Orthorhombic Ba3Sr5Ca2Zn2 from first principles

Ba3Sr5Ca2Zn2 was modelled from Ba4CaZn (P4/mmm) by replacing 62.5% of the Ba by Sr in an ordered pattern.

r2SCAN: meta-GGA DFT (our DFT code), gave the structure
HSE06: hybrid DFT (our DFT code), relaxed for itself
PBEsol: plane-wave DFT (our DFT code), relaxed for itself

Computing times, on virtual CPUs of a shared AMD EPYC server
Method | k-points | One run
r2SCAN (our DFT code) | 5×5×5 | 96 s on 2 CPUs
PBEsol (our DFT code) | 5×5×5 | 2.2 min on 1 CPU
r2SCAN+SOC (our DFT code) | 5×5×5 | 1.8 min on 6 CPUs
MS-B86bl (VASP) | 5×5×5 | not given
HSE06 (our DFT code) | 5×5×5 | 2 min on 12 CPUs
HISS (our DFT code) | 5×5×5 | 1.7 min on 12 CPUs
One run is the wall time to compute the 12-atom cell from scratch, at fixed geometry with those k-points, plus any analysis of its bands, orbitals and charges, which differs between methods.

HSE06 tends to make a metal's bands too wide and its moments too large, so a GGA is often nearer to measurement. The density of states is a broadened average over interpolated bands, and can be 20% or more from the value at the Fermi level itself.

The crystal is orthorhombic (Imm2). Its primitive cell in fractional coordinates:
a, b, c = 5.809, 5.815, 17.133 Å; α, β, γ = 99.77°, 99.76°, 90°
Ca 0.0022 0.0022 0.0044
Ca 0.5024 0.5024 0.0048
Zn 0.2483 0.7483 0.4966
Zn 0.7494 0.2494 0.4988
Sr 0.1938 0.1938 0.3876
Sr 0.8039 0.8039 0.6077
Sr 0.0906 0.5906 0.1812
Sr 0.5906 0.0906 0.1811
Sr 0.4112 0.9112 0.8225
Ba 0.691 0.691 0.3819
Ba 0.3068 0.3068 0.6135
Ba 0.9099 0.4099 0.8198

Property | Method and value
Formation energy (eV/atom) | r2SCAN gives −0.049, HSE06 gives −0.043, PBEsol gives −0.041
Volume per atom (Å³) | r2SCAN gives 46.82, HSE06 gives 47.94, PBEsol gives 43.30
Bulk modulus (GPa) | r2SCAN gives 14, PBEsol gives 15
Density of states within 0.4 eV of E_F (states/eV per atom) | r2SCAN gives 1.11, HSE06 gives 0.97, PBEsol gives 1.20

It has no band gap in r2SCAN. It has none in HSE06 or HISS either. Local-orbital LDA in the program SIESTA disagrees on the volume per atom, giving 38.80 Å³.

At 0 K, PBEsol finds no imaginary vibration at the zone centre. Its r2SCAN energy of mixing from Ba4CaZn and Sr4CaZn in the P4/mmm structure is −4 meV/atom.